Relaxed structures: TiNbVW

Biaxial strain was applied to TiNbVW in the (001) plane. Positive strain is tensile. The atoms and the rest of the lattice relaxed, so that the only stress is the imposed one.

TiNbVW (F-43m), relaxed in vdW-DF3-opt2 (Quantum ESPRESSO):
{"group": "F-43m", "cell": {"a": 6.31}, "sites": [["Nb", "4c", 0.25, 0.25, 0.25], ["Ti", "4a", 0, 0, 0], ["V", "4d", 0.25, 0.25, 0.75], ["W", "4b", 0, 0, 0.5]]}

TiNbVW (F-43m), relaxed in r2SCAN+rVV10 (our DFT code):
{"group": "F-43m", "cell": {"a": 6.318}, "sites": [["Nb", "4c", 0.25, 0.25, 0.25], ["Ti", "4a", 0, 0, 0], ["V", "4d", 0.25, 0.25, 0.75], ["W", "4b", 0, 0, 0.5]]}

TiNbVW (F-43m), relaxed in optB88-vdW (SIESTA):
{"group": "F-43m", "cell": {"a": 6.353}, "sites": [["Nb", "4d", 0.25, 0.25, 0.75], ["Ti", "4a", 0, 0, 0], ["V", "4c", 0.25, 0.25, 0.25], ["W", "4b", 0, 0, 0.5]]}

TiNbVW (F-43m), -1.5% biaxial strain in the (001) plane, relaxed in r2SCAN (our DFT code):
{"group": "I-4m2", "cell": {"a": 4.412, "c": 6.445}, "sites": [["Nb", "2d", 0, 0.5, 0.75], ["Ti", "2a", 0, 0, 0], ["V", "2c", 0, 0.5, 0.25], ["W", "2b", 0, 0, 0.5]]}

TiNbVW (F-43m), -1.5% biaxial strain in the (001) plane, relaxed in PBEsol (our DFT code):
{"group": "I-4m2", "cell": {"a": 4.375, "c": 6.389}, "sites": [["Nb", "2d", 0, 0.5, 0.75], ["Ti", "2a", 0, 0, 0], ["V", "2c", 0, 0.5, 0.25], ["W", "2b", 0, 0, 0.5]]}

TiNbVW (F-43m), -1.5% biaxial strain in the (001) plane, relaxed in vdW-DF3-opt2 (Quantum ESPRESSO):
{"group": "I-4m2", "cell": {"a": 4.395, "c": 6.418}, "sites": [["Nb", "2d", 0, 0.5, 0.75], ["Ti", "2a", 0, 0, 0], ["V", "2c", 0, 0.5, 0.25], ["W", "2b", 0, 0, 0.5]]}

TiNbVW (F-43m), -1.5% biaxial strain in the (001) plane, relaxed in r2SCAN+rVV10 (our DFT code):
{"group": "I-4m2", "cell": {"a": 4.401, "c": 6.428}, "sites": [["Nb", "2d", 0, 0.5, 0.75], ["Ti", "2a", 0, 0, 0], ["V", "2c", 0, 0.5, 0.25], ["W", "2b", 0, 0, 0.5]]}

TiNbVW (F-43m), -1.5% biaxial strain in the (001) plane, relaxed in HSE06 (our DFT code):
{"group": "I-4m2", "cell": {"a": 4.401, "c": 6.447}, "sites": [["Nb", "2d", 0, 0.5, 0.75], ["Ti", "2a", 0, 0, 0], ["V", "2c", 0, 0.5, 0.25], ["W", "2b", 0, 0, 0.5]]}

TiNbVW (F-43m), -1.5% biaxial strain in the (001) plane, relaxed in optB88-vdW (SIESTA):
{"group": "I-4m2", "cell": {"a": 4.425, "c": 6.462}, "sites": [["Nb", "2d", 0, 0.5, 0.75], ["Ti", "2a", 0, 0, 0], ["V", "2c", 0, 0.5, 0.25], ["W", "2b", 0, 0, 0.5]]}

TiNbVW (F-43m), -0.75% biaxial strain in the (001) plane, relaxed in r2SCAN (our DFT code):
{"group": "I-4m2", "cell": {"a": 4.446, "c": 6.39}, "sites": [["Nb", "2d", 0, 0.5, 0.75], ["Ti", "2a", 0, 0, 0], ["V", "2c", 0, 0.5, 0.25], ["W", "2b", 0, 0, 0.5]]}

TiNbVW (F-43m), -0.75% biaxial strain in the (001) plane, relaxed in PBEsol (our DFT code):
{"group": "I-4m2", "cell": {"a": 4.409, "c": 6.335}, "sites": [["Nb", "2d", 0, 0.5, 0.75], ["Ti", "2a", 0, 0, 0], ["V", "2c", 0, 0.5, 0.25], ["W", "2b", 0, 0, 0.5]]}

TiNbVW (F-43m), -0.75% biaxial strain in the (001) plane, relaxed in vdW-DF3-opt2 (Quantum ESPRESSO):
{"group": "I-4m2", "cell": {"a": 4.428, "c": 6.363}, "sites": [["Nb", "2d", 0, 0.5, 0.75], ["Ti", "2a", 0, 0, 0], ["V", "2c", 0, 0.5, 0.25], ["W", "2b", 0, 0, 0.5]]}

TiNbVW (F-43m), -0.75% biaxial strain in the (001) plane, relaxed in r2SCAN+rVV10 (our DFT code):
{"group": "I-4m2", "cell": {"a": 4.434, "c": 6.373}, "sites": [["Nb", "2d", 0, 0.5, 0.75], ["Ti", "2a", 0, 0, 0], ["V", "2c", 0, 0.5, 0.25], ["W", "2b", 0, 0, 0.5]]}

TiNbVW (F-43m), -0.75% biaxial strain in the (001) plane, relaxed in HSE06 (our DFT code):
{"group": "I-4m2", "cell": {"a": 4.435, "c": 6.381}, "sites": [["Nb", "2d", 0, 0.5, 0.75], ["Ti", "2a", 0, 0, 0], ["V", "2c", 0, 0.5, 0.25], ["W", "2b", 0, 0, 0.5]]}

TiNbVW (F-43m), -0.75% biaxial strain in the (001) plane, relaxed in optB88-vdW (SIESTA):
{"group": "I-4m2", "cell": {"a": 4.459, "c": 6.409}, "sites": [["Nb", "2d", 0, 0.5, 0.75], ["Ti", "2a", 0, 0, 0], ["V", "2c", 0, 0.5, 0.25], ["W", "2b", 0, 0, 0.5]]}

TiNbVW (F-43m), +0.75% biaxial strain in the (001) plane, relaxed in r2SCAN (our DFT code):
{"group": "I-4m2", "cell": {"a": 4.513, "c": 6.282}, "sites": [["Nb", "2d", 0, 0.5, 0.75], ["Ti", "2a", 0, 0, 0], ["V", "2c", 0, 0.5, 0.25], ["W", "2b", 0, 0, 0.5]]}

TiNbVW (F-43m), +0.75% biaxial strain in the (001) plane, relaxed in PBEsol (our DFT code):
{"group": "I-4m2", "cell": {"a": 4.475, "c": 6.23}, "sites": [["Nb", "2d", 0, 0.5, 0.75], ["Ti", "2a", 0, 0, 0], ["V", "2c", 0, 0.5, 0.25], ["W", "2b", 0, 0, 0.5]]}

TiNbVW (F-43m), +0.75% biaxial strain in the (001) plane, relaxed in vdW-DF3-opt2 (Quantum ESPRESSO):
{"group": "I-4m2", "cell": {"a": 4.495, "c": 6.256}, "sites": [["Nb", "2d", 0, 0.5, 0.75], ["Ti", "2a", 0, 0, 0], ["V", "2c", 0, 0.5, 0.25], ["W", "2b", 0, 0, 0.5]]}

TiNbVW (F-43m), +0.75% biaxial strain in the (001) plane, relaxed in r2SCAN+rVV10 (our DFT code):
{"group": "I-4m2", "cell": {"a": 4.501, "c": 6.266}, "sites": [["Nb", "2d", 0, 0.5, 0.75], ["Ti", "2a", 0, 0, 0], ["V", "2c", 0, 0.5, 0.25], ["W", "2b", 0, 0, 0.5]]}

TiNbVW (F-43m), +0.75% biaxial strain in the (001) plane, relaxed in HSE06 (our DFT code):
{"group": "I-4m2", "cell": {"a": 4.502, "c": 6.251}, "sites": [["Nb", "2d", 0, 0.5, 0.75], ["Ti", "2a", 0, 0, 0], ["V", "2c", 0, 0.5, 0.25], ["W", "2b", 0, 0, 0.5]]}

TiNbVW (F-43m), +0.75% biaxial strain in the (001) plane, relaxed in optB88-vdW (SIESTA):
{"group": "I-4m2", "cell": {"a": 4.526, "c": 6.302}, "sites": [["Nb", "2d", 0, 0.5, 0.75], ["Ti", "2a", 0, 0, 0], ["V", "2c", 0, 0.5, 0.25], ["W", "2b", 0, 0, 0.5]]}

TiNbVW (F-43m), +1.5% biaxial strain in the (001) plane, relaxed in r2SCAN (our DFT code):
{"group": "I-4m2", "cell": {"a": 4.547, "c": 6.231}, "sites": [["Nb", "2c", 0, 0.5, 0.25], ["Ti", "2a", 0, 0, 0], ["V", "2d", 0, 0.5, 0.75], ["W", "2b", 0, 0, 0.5]]}

TiNbVW (F-43m), +1.5% biaxial strain in the (001) plane, relaxed in PBEsol (our DFT code):
{"group": "I-4m2", "cell": {"a": 4.509, "c": 6.179}, "sites": [["Nb", "2d", 0, 0.5, 0.75], ["Ti", "2a", 0, 0, 0], ["V", "2c", 0, 0.5, 0.25], ["W", "2b", 0, 0, 0.5]]}

TiNbVW (F-43m), +1.5% biaxial strain in the (001) plane, relaxed in vdW-DF3-opt2 (Quantum ESPRESSO):
{"group": "I-4m2", "cell": {"a": 4.528, "c": 6.205}, "sites": [["Nb", "2d", 0, 0.5, 0.75], ["Ti", "2a", 0, 0, 0], ["V", "2c", 0, 0.5, 0.25], ["W", "2b", 0, 0, 0.5]]}

TiNbVW (F-43m), +1.5% biaxial strain in the (001) plane, relaxed in r2SCAN+rVV10 (our DFT code):
{"group": "I-4m2", "cell": {"a": 4.535, "c": 6.215}, "sites": [["Nb", "2d", 0, 0.5, 0.75], ["Ti", "2a", 0, 0, 0], ["V", "2c", 0, 0.5, 0.25], ["W", "2b", 0, 0, 0.5]]}

TiNbVW (F-43m), +1.5% biaxial strain in the (001) plane, relaxed in HSE06 (our DFT code):
{"group": "I-4m2", "cell": {"a": 4.535, "c": 6.184}, "sites": [["Nb", "2d", 0, 0.5, 0.75], ["Ti", "2a", 0, 0, 0], ["V", "2c", 0, 0.5, 0.25], ["W", "2b", 0, 0, 0.5]]}

TiNbVW (F-43m), +1.5% biaxial strain in the (001) plane, relaxed in optB88-vdW (SIESTA):
{"group": "I-4m2", "cell": {"a": 4.56, "c": 6.248}, "sites": [["Nb", "2d", 0, 0.5, 0.75], ["Ti", "2a", 0, 0, 0], ["V", "2c", 0, 0.5, 0.25], ["W", "2b", 0, 0, 0.5]]}

TiNbVW (F-43m), +1.5% biaxial strain in the (001) plane, other dimensions held, relaxed in r2SCAN (our DFT code):
{"group": "I-4m2", "cell": {"a": 4.547, "c": 6.335}, "sites": [["Nb", "2c", 0, 0.5, 0.25], ["Ti", "2a", 0, 0, 0], ["V", "2d", 0, 0.5, 0.75], ["W", "2b", 0, 0, 0.5]]}

TiNbVW (F-43m), +1.5% biaxial strain in the (001) plane, other dimensions held, relaxed in PBEsol (our DFT code):
{"group": "I-4m2", "cell": {"a": 4.509, "c": 6.282}, "sites": [["Nb", "2d", 0, 0.5, 0.75], ["Ti", "2a", 0, 0, 0], ["V", "2c", 0, 0.5, 0.25], ["W", "2b", 0, 0, 0.5]]}

TiNbVW (F-43m), +1.5% biaxial strain in the (001) plane, other dimensions held, relaxed in vdW-DF3-opt2 (Quantum ESPRESSO):
{"group": "I-4m2", "cell": {"a": 4.528, "c": 6.31}, "sites": [["Nb", "2d", 0, 0.5, 0.75], ["Ti", "2a", 0, 0, 0], ["V", "2c", 0, 0.5, 0.25], ["W", "2b", 0, 0, 0.5]]}

TiNbVW (F-43m), +1.5% biaxial strain in the (001) plane, other dimensions held, relaxed in r2SCAN+rVV10 (our DFT code):
{"group": "I-4m2", "cell": {"a": 4.535, "c": 6.318}, "sites": [["Nb", "2d", 0, 0.5, 0.75], ["Ti", "2a", 0, 0, 0], ["V", "2c", 0, 0.5, 0.25], ["W", "2b", 0, 0, 0.5]]}

TiNbVW (F-43m), +1.5% biaxial strain in the (001) plane, other dimensions held, relaxed in HSE06 (our DFT code):
{"group": "I-4m2", "cell": {"a": 4.535, "c": 6.319}, "sites": [["Nb", "2d", 0, 0.5, 0.75], ["Ti", "2a", 0, 0, 0], ["V", "2c", 0, 0.5, 0.25], ["W", "2b", 0, 0, 0.5]]}

TiNbVW (F-43m), +1.5% biaxial strain in the (001) plane, other dimensions held, relaxed in optB88-vdW (SIESTA):
{"group": "I-4m2", "cell": {"a": 4.56, "c": 6.353}, "sites": [["Nb", "2d", 0, 0.5, 0.75], ["Ti", "2a", 0, 0, 0], ["V", "2c", 0, 0.5, 0.25], ["W", "2b", 0, 0, 0.5]]}
